Crystal record: W2Ti2C3Si (P-3m1)

The starting structure is that of Nb4AlC3 (P6_3/mmc), with Nb replaced by equal parts of Ti and W and Al replaced by Si in one ordered arrangement.

How was it computed?
The geometry is from r2SCAN (VASP, 520 eV cutoff) under symmetry constraints. Values from the machine-learned potential PET-OMAD-S follow a separate relaxation.

Computing times, on virtual CPUs of a shared server
Method | k-points | One run
r2SCAN (VASP) | 11×11×1 | not given
r2SCAN (GPAW) | 11×11×1 | 3.9 min on 8 CPUs
TPSS (Quantum ESPRESSO) | 11×11×1 | not given
PET-OMAD-S | n/a | under 1 s on 1 CPU
One run is the wall time to compute the 16-atom cell from scratch, at fixed geometry with those k-points, plus any analysis of its bands, orbitals and charges, which differs between methods.

The density of states is a broadened average over interpolated bands, and can be 20% or more from the value at the Fermi level itself. The formation energy's elemental references include diamond-cubic C.

What does the calculation predict?
Property | Method and value
Formation energy (eV/atom) | r2SCAN gives −0.492, PET-OMAD-S gives −0.518
Bulk modulus (GPa) | PET-OMAD-S gives 241
Density of states within 0.4 eV of E_F (states/eV per atom) | r2SCAN gives 0.38

What is known of its stability?
At 0 K, PET-OMAD-S finds it unstable, with imaginary vibration in a supercell of 64 atoms (down to 101i cm⁻¹).

Where are the atoms?
The crystal is trigonal (P-3m1). Its primitive cell in POSCAR format:
W2Ti2C3Si
1.0
3.0793 0 0
-1.5397 2.6668 0
0 0 22.4184
C Si Ti W
6 2 4 4
Direct
0.3333 0.6667 0.8864
0.6667 0.3333 0.3877
0.6667 0.3333 0.1136
0 0 0.5
0.3333 0.6667 0.6123
0 0 0
0.3333 0.6667 0.2519
0.6667 0.3333 0.7481
0 0 0.8368
0 0 0.1632
0.3333 0.6667 0.4445
0.6667 0.3333 0.5555
0 0 0.3349
0 0 0.6651
0.6667 0.3333 0.9402
0.3333 0.6667 0.0598